Relaxed structures: Li2SO4

A uniaxial stress strained Li2SO4 along [010]. Positive strain is tensile. The atoms and the rest of the lattice relaxed, so that the only stress is the imposed one.

Li2SO4 (P21/c), relaxed in r2SCAN:
{"group": "P2_1/c", "cell": {"a": 8.446, "b": 4.945, "c": 8.213, "beta": 107.73}, "sites": [["Li", "4e", 0.1284, 0.5768, 0.4375], ["Li", "4e", 0.3799, 0.5713, 0.1992], ["O", "4e", 0.1053, 0.0086, 0.1636], ["O", "4e", 0.2282, 0.564, 0.9658], ["O", "4e", 0.2747, 0.1401, 0.8411], ["O", "4e", 0.3996, 0.5513, 0.7768], ["S", "4e", 0.2519, 0.0654, 0.3127]]}

Li2SO4 (P21/c), relaxed in PBEsol:
{"group": "P2_1/c", "cell": {"a": 8.486, "b": 4.96, "c": 8.27, "beta": 107.69}, "sites": [["Li", "4e", 0.1286, 0.5739, 0.4354], ["Li", "4e", 0.379, 0.569, 0.1961], ["O", "4e", 0.1051, 0.0034, 0.1614], ["O", "4e", 0.2285, 0.5669, 0.9632], ["O", "4e", 0.2737, 0.1422, 0.8376], ["O", "4e", 0.3996, 0.5536, 0.7738], ["S", "4e", 0.2516, 0.0622, 0.3098]]}

Li2SO4 (P21/c), relaxed in r2SCAN+D3(BJ):
{"group": "P2_1/c", "cell": {"a": 8.369, "b": 4.926, "c": 8.112, "beta": 107.94}, "sites": [["Li", "4e", 0.1293, 0.5789, 0.441], ["Li", "4e", 0.3815, 0.5725, 0.2052], ["O", "4e", 0.1042, 0.0142, 0.1661], ["O", "4e", 0.227, 0.5623, 0.9718], ["O", "4e", 0.2779, 0.1376, 0.8484], ["O", "4e", 0.4007, 0.5517, 0.7818], ["S", "4e", 0.2523, 0.0677, 0.3178]]}

Li2SO4 (P21/c), -0.75% uniaxial strain along [010], relaxed in r2SCAN (doubtful):
{"group": "P2_1/c", "cell": {"a": 8.467, "b": 4.908, "c": 8.236, "beta": 107.76}, "sites": [["Li", "4e", 0.1276, 0.5774, 0.437], ["Li", "4e", 0.3799, 0.5715, 0.1975], ["O", "4e", 0.1055, 0.0071, 0.1633], ["O", "4e", 0.2284, 0.5627, 0.9651], ["O", "4e", 0.2735, 0.1367, 0.8393], ["O", "4e", 0.3993, 0.5502, 0.7764], ["S", "4e", 0.2516, 0.0663, 0.3118]]}

Li2SO4 (P21/c), -0.75% uniaxial strain along [010], relaxed in PBEsol:
{"group": "P2_1/c", "cell": {"a": 8.51, "b": 4.923, "c": 8.292, "beta": 107.83}, "sites": [["Li", "4e", 0.1276, 0.5746, 0.4348], ["Li", "4e", 0.3789, 0.5696, 0.1949], ["O", "4e", 0.1057, 0.002, 0.161], ["O", "4e", 0.2287, 0.5655, 0.9626], ["O", "4e", 0.2726, 0.1387, 0.8361], ["O", "4e", 0.3998, 0.5523, 0.7744], ["S", "4e", 0.2516, 0.0633, 0.3093]]}

Li2SO4 (P21/c), -0.75% uniaxial strain along [010], relaxed in r2SCAN+D3(BJ):
{"group": "P2_1/c", "cell": {"a": 8.395, "b": 4.891, "c": 8.137, "beta": 107.96}, "sites": [["Li", "4e", 0.1282, 0.5798, 0.4403], ["Li", "4e", 0.3812, 0.5732, 0.2032], ["O", "4e", 0.1046, 0.0126, 0.1656], ["O", "4e", 0.2271, 0.5607, 0.9708], ["O", "4e", 0.2765, 0.1339, 0.8461], ["O", "4e", 0.4005, 0.5501, 0.7814], ["S", "4e", 0.252, 0.069, 0.3167]]}

Li2SO4 (P21/c), -1.5% uniaxial strain along [010], relaxed in r2SCAN:
{"group": "P2_1/c", "cell": {"a": 8.491, "b": 4.871, "c": 8.258, "beta": 107.88}, "sites": [["Li", "4e", 0.1265, 0.5783, 0.4365], ["Li", "4e", 0.3798, 0.5723, 0.1962], ["O", "4e", 0.106, 0.0058, 0.1629], ["O", "4e", 0.2286, 0.561, 0.9645], ["O", "4e", 0.2723, 0.1328, 0.8376], ["O", "4e", 0.3995, 0.5485, 0.7768], ["S", "4e", 0.2515, 0.0676, 0.3112]]}

Li2SO4 (P21/c), -1.5% uniaxial strain along [010], relaxed in PBEsol:
{"group": "P2_1/c", "cell": {"a": 8.533, "b": 4.886, "c": 8.316, "beta": 107.8}, "sites": [["Li", "4e", 0.1266, 0.5756, 0.4341], ["Li", "4e", 0.3789, 0.5701, 0.1928], ["O", "4e", 0.1058, 0.0005, 0.1605], ["O", "4e", 0.2291, 0.5639, 0.9614], ["O", "4e", 0.271, 0.1348, 0.8336], ["O", "4e", 0.3994, 0.5504, 0.7731], ["S", "4e", 0.2513, 0.0647, 0.3079]]}

Li2SO4 (P21/c), -1.5% uniaxial strain along [010], relaxed in r2SCAN+D3(BJ):
{"group": "P2_1/c", "cell": {"a": 8.422, "b": 4.854, "c": 8.16, "beta": 108.06}, "sites": [["Li", "4e", 0.1271, 0.5807, 0.4396], ["Li", "4e", 0.3812, 0.5739, 0.2016], ["O", "4e", 0.1051, 0.011, 0.1651], ["O", "4e", 0.2275, 0.559, 0.97], ["O", "4e", 0.2751, 0.13, 0.8442], ["O", "4e", 0.4006, 0.5483, 0.7814], ["S", "4e", 0.2519, 0.0702, 0.3159]]}

Li2SO4 (P21/c), -2.25% uniaxial strain along [010], relaxed in r2SCAN (doubtful):
{"group": "P2_1/c", "cell": {"a": 8.516, "b": 4.834, "c": 8.28, "beta": 107.94}, "sites": [["Li", "4e", 0.1255, 0.5794, 0.4359], ["Li", "4e", 0.3798, 0.5729, 0.1945], ["O", "4e", 0.1064, 0.0044, 0.1625], ["O", "4e", 0.2289, 0.5592, 0.9637], ["O", "4e", 0.2709, 0.1288, 0.8356], ["O", "4e", 0.3993, 0.5466, 0.7765], ["S", "4e", 0.2513, 0.0691, 0.3103]]}

Li2SO4 (P21/c), -2.25% uniaxial strain along [010], relaxed in PBEsol:
{"group": "P2_1/c", "cell": {"a": 8.556, "b": 4.849, "c": 8.339, "beta": 107.87}, "sites": [["Li", "4e", 0.1258, 0.5763, 0.4336], ["Li", "4e", 0.3788, 0.5705, 0.1912], ["O", "4e", 0.1062, 0.501, 0.6602], ["O", "4e", 0.2293, 0.5623, 0.9607], ["O", "4e", 0.2698, 0.1312, 0.8317], ["O", "4e", 0.3993, 0.549, 0.773], ["S", "4e", 0.2511, 0.0658, 0.3071]]}

Li2SO4 (P21/c), -2.25% uniaxial strain along [010], relaxed in r2SCAN+D3(BJ):
{"group": "P2_1/c", "cell": {"a": 8.448, "b": 4.817, "c": 8.184, "beta": 108.11}, "sites": [["Li", "4e", 0.126, 0.5819, 0.4389], ["Li", "4e", 0.381, 0.5747, 0.1997], ["O", "4e", 0.1055, 0.0094, 0.1646], ["O", "4e", 0.2277, 0.557, 0.9691], ["O", "4e", 0.2735, 0.1258, 0.8418], ["O", "4e", 0.4005, 0.5462, 0.7811], ["S", "4e", 0.2517, 0.0718, 0.3148]]}

Li2SO4 (P21/c), -2.25% uniaxial strain along [010], other dimensions held, relaxed in r2SCAN:
{"group": "P2_1/c", "cell": {"a": 8.442, "b": 4.834, "c": 8.21, "beta": 107.63}, "sites": [["Li", "4e", 0.1259, 0.581, 0.4378], ["Li", "4e", 0.38, 0.5742, 0.1966], ["O", "4e", 0.1055, 0.0077, 0.1639], ["O", "4e", 0.2272, 0.5578, 0.9667], ["O", "4e", 0.2723, 0.1279, 0.839], ["O", "4e", 0.3999, 0.547, 0.7782], ["S", "4e", 0.2511, 0.0705, 0.3126]]}

Li2SO4 (P21/c), -2.25% uniaxial strain along [010], other dimensions held, relaxed in PBEsol:
{"group": "P2_1/c", "cell": {"a": 8.486, "b": 4.849, "c": 8.27, "beta": 107.75}, "sites": [["Li", "4e", 0.126, 0.5777, 0.4355], ["Li", "4e", 0.379, 0.572, 0.1941], ["O", "4e", 0.1058, 0.0024, 0.1617], ["O", "4e", 0.2275, 0.561, 0.9642], ["O", "4e", 0.2716, 0.1303, 0.8359], ["O", "4e", 0.4006, 0.5495, 0.7765], ["S", "4e", 0.2513, 0.0672, 0.3103]]}

Li2SO4 (P21/c), -2.25% uniaxial strain along [010], other dimensions held, relaxed in r2SCAN+D3(BJ):
{"group": "P2_1/c", "cell": {"a": 8.367, "b": 4.817, "c": 8.11, "beta": 107.96}, "sites": [["Li", "4e", 0.1267, 0.5834, 0.4415], ["Li", "4e", 0.3816, 0.5759, 0.2031], ["O", "4e", 0.1046, 0.0137, 0.1664], ["O", "4e", 0.2259, 0.5557, 0.973], ["O", "4e", 0.2757, 0.1251, 0.8467], ["O", "4e", 0.4013, 0.547, 0.7841], ["S", "4e", 0.2517, 0.0732, 0.3182]]}
